Ti5In4Al (P4/mmm)

The starting structure is a calculated one from the Alexandria database (agm006111264).

How was it computed?
We optimised the atoms and lattice with plane-wave r2SCAN in our DFT code, keeping the symmetry. We then ran the hybrid HSE06 (our DFT code) and all-electron LDA+SOC (FLEUR) on the result. For comparison we relaxed it with PBEsol (our DFT code).

Computing times, on virtual CPUs of a shared AMD EPYC server
Method | k-points | One run
r2SCAN (our DFT code) | 11×11×2 | 57 s on 1 CPU
r2SCAN (VASP) | 11×11×2 | not given
PBEsol (our DFT code) | 11×11×2 | 40 s on 1 CPU
LDA+SOC (FLEUR) | 11×11×2 | not given
r2SCAN+rVV10 (our DFT code) | 11×11×2 | 38 s on 1 CPU
HSE06 (our DFT code) | 10×10×2 | 66 s on 6 CPUs
HSE12s (our DFT code) | 10×10×2 | 93 s on 6 CPUs
One run is the wall time to compute the 10-atom cell from scratch, at fixed geometry with those k-points, plus any analysis of its bands, orbitals and charges, which differs between methods.

HSE06 tends to make a metal's bands too wide and its moments too large, so a GGA is often nearer to measurement. The density of states is a broadened average over interpolated bands, and can be 20% or more from the value at the Fermi level itself.

What does the calculation predict?
Property | Method and value
Formation energy (eV/atom) | r2SCAN gives −0.297, PBEsol gives −0.261
Volume per atom (Å³) | r2SCAN gives 18.35, PBEsol gives 17.88
Bulk modulus (GPa) | PBEsol gives 112
Density of states at E_F (states/eV per atom) | r2SCAN gives 0.74, HSE06 gives 0.49, PBEsol gives 0.87, LDA+SOC gives 0.92
Shear modulus (GPa) | PBEsol gives 64
Debye temperature from elasticity (K) | PBEsol gives 390
Highest phonon at Γ (cm⁻¹) | PBEsol gives 321

It has no band gap in r2SCAN, and the states at the Fermi level are mainly Ti d. It has none in HSE06 or HSE12s either. The machine-learned potential SevenNet-l3i5 disagrees on the shear modulus, giving 32 GPa.

What is known of its stability?
At 0 K, PBEsol finds no imaginary vibration at the zone centre.

Where are the atoms?
The crystal is tetragonal (P4/mmm). Its primitive cell in fractional coordinates:
a, b, c = 2.951, 2.951, 21.065 Å; α, β, γ = 90°, 90°, 90°
Al 0.5 0.5 0.5
Ti 0 0 0
Ti 0 0 0.2035
Ti 0 0 0.7965
Ti 0 0 0.4102
Ti 0 0 0.5898
In 0.5 0.5 0.1019
In 0.5 0.5 0.8981
In 0.5 0.5 0.306
In 0.5 0.5 0.694